Tetragonal Cd5SeTe4 from first principles

This crystal was built from Zn5SeTe4 (I-4; itself made from ZnTe by substitution) by replacing Zn by Cd.

Method
The geometry is from PBEsol (VASP, 450 eV cutoff) under symmetry constraints. Single-point runs followed with the hybrid HSE06@PBE (GPAW). Values from the machine-learned potential PET-OMat-S+D3(BJ) follow a separate relaxation.

Computing times, on virtual CPUs of a shared server
Method | k-points | One run
PBEsol (VASP) | 5×5×5 | not given
GLLB-SC (GPAW) | 5×5×5 | 2.4 min on 2 CPUs
HSE06@PBE (GPAW) | 3×3×3 | 3.4 min on 4 CPUs
PET-OMat-S+D3(BJ) | n/a | under 1 s on 1 CPU
One run is the wall time to compute the 10-atom cell from scratch, at fixed geometry with those k-points, plus any analysis of its bands, orbitals and charges, which differs between methods.

Spin-orbit coupling is left out of the properties listed below, though the crystal holds Te.

Structure
The crystal is tetragonal (I-4). Its primitive cell in extended XYZ format, in Å:
10
Lattice="-5.0674 5.0674 3.2059 5.0674 -5.0674 3.2059 5.0674 5.0674 -3.2059" pbc="T T T"
Cd 3.114 -0.969 3.116
Cd 0 0 0
Cd 1.953 6.036 -0.09
Cd 4.098 1.953 0.09
Cd 0.969 3.114 3.296
Se 5.067 0 1.603
Te 6.085 3.006 -1.603
Te 3.006 4.049 1.603
Te 2.062 1.018 4.808
Te -1.018 2.062 1.603

Properties
Property | PBEsol | HSE06@PBE | PET-OMat-S+D3(BJ)
Band gap (eV) | 0.58 | 1.38 | n/a
Formation energy (eV/atom) | −0.411 | n/a | −0.389
Volume per atom (Å³) | 32.93 | n/a | 33.42
Bulk modulus (GPa) | n/a | n/a | 42

In PBEsol the gap is direct; the valence edge is mainly Te p; the conduction edge is mainly Cd s and Te s.

Experiment
The measured band gap is 1.418 eV (Aly et al., 2020; one of 2 reports; on samples of about this composition whose sites are disordered), while HSE06@PBE gives 1.38 eV.

Stability
At 0 K, PET-OMat-S+D3(BJ) finds no imaginary vibration in a supercell of 80 atoms.